Relaxed structures: Cu2GaAlSe4

In Cu2GaAlSe4, one Se atom in 16 was replaced by As or Sb. All runs used one cell of 32 atoms, in which the atoms and the lattice relaxed.

Cu2GaAlSe4 (I-4), relaxed in LDA:
{"group": "I-4", "cell": {"a": 5.507, "c": 10.932}, "sites": [["Al", "2b", 0, 0, 0.5], ["Cu", "2a", 0, 0, 0], ["Cu", "2c", 0, 0.5, 0.25], ["Ga", "2d", 0, 0.5, 0.75], ["Se", "8g", 0.2434, 0.2511, 0.1243]]}

As substituting for Se in Cu2GaAlSe4 (I-4), 1 in 16, relaxed in LDA:
32
Lattice="5.4871 -5.4835 0.0094 5.4908 5.4871 0.01 0.0208 5.4858 11.0123" pbc="T T T"
Cu 5.475 -0.002 0.011
Cu 5.503 5.469 0.02
Se 6.835 -1.356 1.378
Se 4.18 1.399 1.392
Se 9.654 1.386 1.374
Se 6.834 4.093 1.401
Cu 5.488 -2.721 2.742
Ga 2.759 0.014 2.747
Ga 8.229 0.021 2.767
Cu 5.501 2.743 2.798
Se 4.128 -1.401 4.137
Se 1.36 1.419 4.115
Se 4.126 4.098 4.144
Se 6.872 1.422 4.18
Al 5.475 0.015 5.525
Cu 2.747 2.741 5.482
Cu 8.246 2.775 5.536
Al 5.501 5.499 5.518
Se 4.079 1.397 6.875
Se 1.409 4.105 6.857
Se 6.896 4.14 6.893
Se 4.082 6.865 6.889
Cu 2.743 5.469 8.246
Ga 5.583 2.662 8.316
Cu 8.257 5.493 8.26
Ga 5.495 8.239 8.288
Se 4.144 4.161 9.624
As 6.895 1.232 9.668
Se 9.603 4.17 9.667
Se 6.885 6.826 9.656
Al 2.777 2.759 10.993
Al 2.731 8.183 10.998

Sb substituting for Se in Cu2GaAlSe4 (I-4), 1 in 16, relaxed in LDA:
32
Lattice="5.5088 -5.5072 0.0186 5.5113 5.5097 0.0214 0.0406 5.5112 11.0844" pbc="T T T"
Cu 5.502 0.007 0.019
Al 2.792 2.775 0.102
Cu 5.429 5.364 0.139
Se 6.872 -1.317 1.428
Se 9.682 1.396 1.417
Se 4.243 1.406 1.45
Se 6.886 4.072 1.459
Cu 5.508 -2.714 2.751
Ga 2.784 0.015 2.771
Ga 8.256 0.054 2.838
Cu 5.541 2.751 2.881
Se 1.362 1.432 4.099
Se 4.154 -1.398 4.168
Se 4.145 4.134 4.18
Se 6.912 1.441 4.273
Cu 2.748 2.746 5.472
Al 5.535 5.547 5.533
Al 5.492 0.016 5.57
Cu 8.297 2.815 5.602
Se 4.068 1.409 6.887
Se 1.403 4.091 6.867
Se 6.927 4.203 6.925
Se 4.12 6.904 6.923
Cu 2.855 5.379 8.192
Ga 5.567 2.724 8.285
Cu 8.295 5.533 8.325
Ga 5.532 8.26 8.351
Se 4.187 4.179 9.706
Se 9.643 4.186 9.725
Se 6.93 6.863 9.733
Sb 6.944 1.183 9.752
Al 2.811 2.76 11.068
